Tetragonal Pd2Cu9Au3 from first principles

Pd2Cu9Au3 was modelled from PdAu6 (P4/mmm) by replacing 75% of the Au by Cu in an ordered pattern.

Method
We optimised the atoms and lattice with plane-wave r2SCAN in VASP, keeping the symmetry. For comparison we relaxed it with PBEsol (Quantum ESPRESSO) and the machine-learned potential SevenNet-l3i5.

Computing times, on virtual CPUs of a shared Intel Xeon server
Method | k-points | One run
r2SCAN (VASP) | 6×6×6 | not given
r2SCAN (GPAW) | 6×6×6 | 11 min on 8 CPUs
PBEsol (Quantum ESPRESSO) | 6×6×6 | not given
SevenNet-l3i5 | n/a | 1 s on 1 CPU
One run is the wall time to compute the 14-atom cell from scratch, at fixed geometry with those k-points, plus any analysis of its bands, orbitals and charges, which differs between methods.

The density of states is a broadened average over interpolated bands, and can be 20% or more from the value at the Fermi level itself.

Structure
data_Pd2Cu9Au3
_symmetry_space_group_name_H-M 'I4/mmm'
_symmetry_Int_Tables_number 139
_cell_length_a 5.309
_cell_length_b 5.309
_cell_length_c 14.474
_cell_angle_alpha 90
_cell_angle_beta 90
_cell_angle_gamma 90
loop_
_atom_site_label
_atom_site_fract_x
_atom_site_fract_y
_atom_site_fract_z
Pd1 0 0.5 0
Au1 0 0.5 0.25
Au2 0 0 0
Cu1 0 0 0.5
Cu2 0.2584 0.2584 0.127

Properties
Method | Formation energy (eV/atom) | Volume per atom (Å³) | Bulk modulus (GPa) | Density of states within 0.4 eV of E_F (states/eV per atom)
r2SCAN | 0.023 | 14.57 | n/a | 0.28
PBEsol | 0.057 | 14.23 | n/a | 0.31
SevenNet-l3i5 | 0.042 | 15.04 | 124 | n/a

It has no band gap in r2SCAN.

Stability
At 0 K, SevenNet-l3i5 finds no imaginary vibration in a supercell of 56 atoms. In r2SCAN it is unstable against its elements.